Trigonal Pt5Pd3 from first principles

The starting structure is a calculated one from the Alexandria database (agm005534729).

The geometry is from r2SCAN (our DFT code, 500 eV cutoff) under symmetry constraints. Values from PBEsol (our DFT code) follow a separate relaxation.

Computing times, on virtual CPUs of a shared AMD EPYC server
Method | k-points | One run
r2SCAN (our DFT code) | 9×9×9 | 57 s on 1 CPU
PBEsol (our DFT code) | 9×9×9 | 39 s on 1 CPU
MS0 (VASP) | 9×9×9 | not given
r2SCAN+D3(BJ) (our DFT code) | 9×9×9 | 71 s on 1 CPU
HSE06 (our DFT code) | 7×7×7 | 52 s on 8 CPUs
One run is the wall time to compute the 8-atom cell from scratch, at fixed geometry with those k-points, plus any analysis of its bands, orbitals and charges, which differs between methods.

The resistivity is only the part that phonons cause in a perfect, ordered crystal, by the Boltzmann equation with harmonic phonons and no thermal expansion. In tests, half of 74 compounds measured 1.1 to 2 times r2SCAN's value, or 1.2 to 2.1 times PBEsol's, in part from their defects. A quarter measured more, carbides often several times as much, and a few about a third less than was computed. Spin-orbit coupling is left out, and can matter with Pt: in tests with Ta, W, Re, Ir and Pt, leaving it out put the resistivity 4 to 36% low. The mean over directions is the inverse of the mean conductivity, and is near a polycrystal's value.

The crystal is trigonal (R-3m). Its primitive cell in JSON:
{"lattice_angstrom": [[2.7696, 1.5991, 4.5489], [-2.7696, 1.5991, 4.5489], [0.0, -3.1981, 4.5489]], "species": ["Pd", "Pd", "Pd", "Pt", "Pt", "Pt", "Pt", "Pt"], "fractional": [[0.0, 0.0, 0.5], [0.5, 0.0, 0.0], [0.0, 0.5, 0.0], [0.0, 0.0, 0.0], [0.5, 0.5, 0.5], [0.5, 0.5, 0.0], [0.0, 0.5, 0.5], [0.5, 0.0, 0.5]]}

Formation energy (eV/atom): r2SCAN gives −0.040, PBEsol gives −0.034
Volume per atom (Å³): r2SCAN gives 15.11, PBEsol gives 14.81
Resistivity from phonons at 300 K (mean over directions), in μΩ cm: r2SCAN gives 12.28, PBEsol gives 9.69
Bulk modulus (GPa): PBEsol gives 259

It has no band gap in r2SCAN, and the states at the Fermi level are mainly Pt d and Pd d. It has none in HSE06 either.

At 0 K, r2SCAN finds no imaginary vibration in a supercell of 64 atoms.